Relaxed structures: HfTi4VN6

In HfTi4VN6, every Ti atom was replaced by Zr, Ru or W. Each began in the structure of HfTi4VN6, and the atoms and the lattice relaxed within its symmetry.

HfTi4VN6 (P3m1), relaxed in N12 (VASP):
{"group": "P3m1", "cell": {"a": 2.99, "c": 14.552}, "sites": [["Hf", "1c", "2/3", "1/3", 0.835], ["N", "1a", 0, 0, 0.2486], ["N", "1a", 0, 0, 0.7434], ["N", "1b", "1/3", "2/3", 0.412], ["N", "1b", "1/3", "2/3", 0.9271], ["N", "1c", "2/3", "1/3", 0.0914], ["N", "1c", "2/3", "1/3", 0.5773], ["Ti", "1a", 0, 0, 0.0112], ["Ti", "1a", 0, 0, 0.4958], ["Ti", "1b", "1/3", "2/3", 0.6591], ["Ti", "1c", "2/3", "1/3", 0.3294], ["V", "1b", "1/3", "2/3", 0.1697]]}

HfZr4VN6 (P3m1), not the ground state, relaxed in PBEsol (our DFT code) (doubtful):
{"group": "P3m1", "cell": {"a": 3.173, "c": 15.376}, "sites": [["Hf", "1c", "2/3", "1/3", 0.8387], ["N", "1a", 0, 0, 0.2377], ["N", "1a", 0, 0, 0.7562], ["N", "1b", "1/3", "2/3", 0.4071], ["N", "1b", "1/3", "2/3", 0.9234], ["N", "1c", "2/3", "1/3", 0.0945], ["N", "1c", "2/3", "1/3", 0.5812], ["V", "1b", "1/3", "2/3", 0.1658], ["Zr", "1a", 0, 0, 0.0118], ["Zr", "1a", 0, 0, 0.4952], ["Zr", "1b", "1/3", "2/3", 0.6672], ["Zr", "1c", "2/3", "1/3", 0.3211]]}

HfZr4VN6 (P3m1), not the ground state, relaxed in N12 (VASP) (doubtful):
{"group": "P3m1", "cell": {"a": 3.164, "c": 15.296}, "sites": [["Hf", "1c", "2/3", "1/3", 0.8387], ["N", "1a", 0, 0, 0.2379], ["N", "1a", 0, 0, 0.7574], ["N", "1b", "1/3", "2/3", 0.4069], ["N", "1b", "1/3", "2/3", 0.9227], ["N", "1c", "2/3", "1/3", 0.094], ["N", "1c", "2/3", "1/3", 0.5814], ["V", "1b", "1/3", "2/3", 0.1654], ["Zr", "1a", 0, 0, 0.012], ["Zr", "1a", 0, 0, 0.4954], ["Zr", "1b", "1/3", "2/3", 0.6678], ["Zr", "1c", "2/3", "1/3", 0.3204]]}

HfRu4VN6 (P3m1), unstable to distortion according to a learned potential, relaxed in PBEsol (our DFT code):
{"group": "P3m1", "cell": {"a": 3.14, "c": 13.831}, "sites": [["Hf", "1c", "2/3", "1/3", 0.8398], ["N", "1a", 0, 0, 0.2387], ["N", "1a", 0, 0, 0.742], ["N", "1b", "1/3", "2/3", 0.3954], ["N", "1b", "1/3", "2/3", 0.9224], ["N", "1c", "2/3", "1/3", 0.0862], ["N", "1c", "2/3", "1/3", 0.5624], ["Ru", "1a", 0, 0, 0.0239], ["Ru", "1a", 0, 0, 0.5008], ["Ru", "1b", "1/3", "2/3", 0.68], ["Ru", "1c", "2/3", "1/3", 0.3286], ["V", "1b", "1/3", "2/3", 0.1795]]}

HfRu4VN6 (P3m1), unstable to distortion according to a learned potential, relaxed in N12 (VASP):
{"group": "P3m1", "cell": {"a": 3.128, "c": 13.838}, "sites": [["Hf", "1c", "2/3", "1/3", 0.8402], ["N", "1a", 0, 0, 0.2376], ["N", "1a", 0, 0, 0.744], ["N", "1b", "1/3", "2/3", 0.3954], ["N", "1b", "1/3", "2/3", 0.9205], ["N", "1c", "2/3", "1/3", 0.0867], ["N", "1c", "2/3", "1/3", 0.5627], ["Ru", "1a", 0, 0, 0.0236], ["Ru", "1a", 0, 0, 0.5012], ["Ru", "1b", "1/3", "2/3", 0.6808], ["Ru", "1c", "2/3", "1/3", 0.3282], ["V", "1b", "1/3", "2/3", 0.1791]]}

HfW4VN6 (P3m1), not the ground state, unstable to distortion according to a learned potential, relaxed in PBEsol (our DFT code) (doubtful):
{"group": "P3m1", "cell": {"a": 2.885, "c": 16.544}, "sites": [["Hf", "1c", "2/3", "1/3", 0.8398], ["N", "1a", 0, 0, 0.2391], ["N", "1a", 0, 0, 0.751], ["N", "1b", "1/3", "2/3", 0.4087], ["N", "1b", "1/3", "2/3", 0.9277], ["N", "1c", "2/3", "1/3", 0.0935], ["N", "1c", "2/3", "1/3", 0.5809], ["V", "1b", "1/3", "2/3", 0.1645], ["W", "1a", 0, 0, 0.0089], ["W", "1a", 0, 0, 0.495], ["W", "1b", "1/3", "2/3", 0.6708], ["W", "1c", "2/3", "1/3", 0.3202]]}

HfW4VN6 (P3m1), held on the lattice of HfTi4VN6, relaxed in r2SCAN (our DFT code):
{"group": "P3m1", "cell": {"a": 3.021, "c": 14.723}, "sites": [["Hf", "1c", "2/3", "1/3", 0.8379], ["N", "1a", 0, 0, 0.2404], ["N", "1a", 0, 0, 0.7508], ["N", "1b", "1/3", "2/3", 0.4053], ["N", "1b", "1/3", "2/3", 0.9235], ["N", "1c", "2/3", "1/3", 0.0931], ["N", "1c", "2/3", "1/3", 0.5787], ["V", "1b", "1/3", "2/3", 0.1798], ["W", "1a", 0, 0, 0.0086], ["W", "1a", 0, 0, 0.4931], ["W", "1b", "1/3", "2/3", 0.6712], ["W", "1c", "2/3", "1/3", 0.3177]]}

HfW4VN6 (P3m1), held on the lattice of HfTi4VN6, relaxed in PBEsol (our DFT code):
{"group": "P3m1", "cell": {"a": 3.0, "c": 14.636}, "sites": [["Hf", "1c", "2/3", "1/3", 0.8377], ["N", "1a", 0, 0, 0.2408], ["N", "1a", 0, 0, 0.7495], ["N", "1b", "1/3", "2/3", 0.4067], ["N", "1b", "1/3", "2/3", 0.9247], ["N", "1c", "2/3", "1/3", 0.0944], ["N", "1c", "2/3", "1/3", 0.5783], ["V", "1b", "1/3", "2/3", 0.1768], ["W", "1a", 0, 0, 0.0093], ["W", "1a", 0, 0, 0.4926], ["W", "1b", "1/3", "2/3", 0.6698], ["W", "1c", "2/3", "1/3", 0.3193]]}

HfW4VN6 (P3m1), held on the lattice of HfTi4VN6, relaxed in N12 (VASP):
{"group": "P3m1", "cell": {"a": 2.99, "c": 14.553}, "sites": [["Hf", "1c", "2/3", "1/3", 0.8378], ["N", "1a", 0, 0, 0.2411], ["N", "1a", 0, 0, 0.7504], ["N", "1b", "1/3", "2/3", 0.4073], ["N", "1b", "1/3", "2/3", 0.9241], ["N", "1c", "2/3", "1/3", 0.0945], ["N", "1c", "2/3", "1/3", 0.5786], ["V", "1b", "1/3", "2/3", 0.1749], ["W", "1a", 0, 0, 0.0093], ["W", "1a", 0, 0, 0.4927], ["W", "1b", "1/3", "2/3", 0.6697], ["W", "1c", "2/3", "1/3", 0.3196]]}
